Relaxed structures: SnAs

Sheets with different numbers of (0001) layers were taken from layered SnAs, stacked as in the bulk. Each sheet stands free in vacuum, and its atoms and in-plane lattice relaxed.

SnAs (R3m), relaxed in r2SCAN+D3(BJ) (our DFT code):
{"group": "R3m", "cell": {"a": 4.05, "c": 24.416}, "sites": [["As", "3a", 0, 0, 0.2842], ["As", "3a", 0, 0, 0.4998], ["Sn", "3a", 0, 0, 0.0004], ["Sn", "3a", 0, 0, 0.1168]]}

SnAs (R3m), relaxed in rVV10 (our DFT code):
{"group": "R3m", "cell": {"a": 4.158, "c": 24.257}, "sites": [["As", "3a", 0, 0, 0.4968], ["As", "3a", 0, 0, 0.7191], ["Sn", "3a", 0, 0, 0.0014], ["Sn", "3a", 0, 0, 0.8814]]}

SnAs (R3m), relaxed in LDA (CP2K):
{"group": "R3m", "cell": {"a": 4.015, "c": 23.221}, "sites": [["As", "3a", 0, 0, 0.2796], ["As", "3a", 0, 0, 0.5045], ["Sn", "3a", 0, 0, 0.1188], ["Sn", "3a", 0, 0, 0.9983]]}

A sheet of SnAs (R3m), 1 layer, relaxed in r2SCAN+D3(BJ) (our DFT code):
4
Lattice="4.0287 0 0 -2.0144 3.489 0 0 0 18.3905" pbc="T T F"
As 0 2.326 6.554
Sn 2.014 1.163 7.777
Sn 2.014 1.163 10.617
As 0 2.326 11.841

A sheet of SnAs (R3m), 1 layer, relaxed in rVV10 (our DFT code):
4
Lattice="4.1137 0 0 -2.0568 3.5625 0 0 0 18.3905" pbc="T T F"
As 0 2.375 6.492
Sn 2.057 1.188 7.748
Sn 2.057 1.188 10.646
As 0 2.375 11.902

A sheet of SnAs (R3m), 1 layer, relaxed in LDA (CP2K):
4
Lattice="3.9713 0 0 -1.9857 3.4393 0 0 0 18.3905" pbc="T T F"
As 0 2.293 6.585
Sn 1.986 1.146 7.806
Sn 1.986 1.146 10.588
As 0 2.293 11.809

A sheet of SnAs (R3m), 2 layers, relaxed in r2SCAN+D3(BJ) (our DFT code):
8
Lattice="4.0378 0 0 -2.0189 3.4968 0 0 0 26.4762" pbc="T T F"
As 0 2.331 6.509
Sn 2.019 1.166 7.728
Sn 2.019 1.166 10.567
As 0 2.331 11.784
As 0 0 14.694
Sn 0 2.331 15.913
Sn 0 2.331 18.753
As 0 0 19.972

A sheet of SnAs (R3m), 2 layers, relaxed in rVV10 (our DFT code):
8
Lattice="4.1331 0 0 -2.0666 3.5794 0 0 0 26.4762" pbc="T T F"
As 0 2.386 6.468
Sn 2.067 1.193 7.716
Sn 2.067 1.193 10.617
As 0 2.386 11.864
As 0 0 14.609
Sn 0 2.386 15.864
Sn 0 2.386 18.766
As 0 0 20.015

A sheet of SnAs (R3m), 2 layers, relaxed in LDA (CP2K):
8
Lattice="3.9907 0 0 -1.9953 3.456 0 0 0 26.4762" pbc="T T F"
As 0 2.304 6.734
Sn 1.995 1.152 7.947
Sn 1.995 1.152 10.732
As 0 2.304 11.949
As 0 0 14.523
Sn 0 2.304 15.749
Sn 0 2.304 18.536
As 0 0 19.75

A sheet of SnAs (R3m), 3 layers, relaxed in r2SCAN+D3(BJ) (our DFT code):
12
Lattice="4.0414 0 0 -2.0207 3.5 0 0 0 34.5618" pbc="T T F"
As 0 2.333 6.479
Sn 2.021 1.167 7.697
Sn 2.021 1.167 10.536
As 0 2.333 11.751
As 0 0 14.646
Sn 0 2.333 15.863
Sn 0 2.333 18.703
As 0 0 19.917
As 2.021 1.167 22.813
Sn 0 0 24.031
Sn 0 0 26.871
As 2.021 1.167 28.089

A sheet of SnAs (R3m), 3 layers, relaxed in rVV10 (our DFT code):
12
Lattice="4.142 0 0 -2.071 3.587 0 0 0 34.5618" pbc="T T F"
As 0 2.391 6.465
Sn 2.071 1.196 7.709
Sn 2.071 1.196 10.611
As 0 2.391 11.855
As 0 0 14.581
Sn 0 2.391 15.83
Sn 0 2.391 18.737
As 0 0 19.98
As 2.071 1.196 22.705
Sn 0 0 23.955
Sn 0 0 26.86
As 2.071 1.196 28.105

A sheet of SnAs (R3m), 3 layers, relaxed in LDA (CP2K):
12
Lattice="3.9991 0 0 -1.9996 3.4633 0 0 0 34.5618" pbc="T T F"
As 0 2.309 6.909
Sn 2 1.154 8.118
Sn 2 1.154 10.904
As 0 2.309 12.118
As 0 0 14.665
Sn 0 2.309 15.887
Sn 0 2.309 18.68
As 0 0 19.894
As 2 1.154 22.44
Sn 0 0 23.663
Sn 0 0 26.453
As 2 1.154 27.663
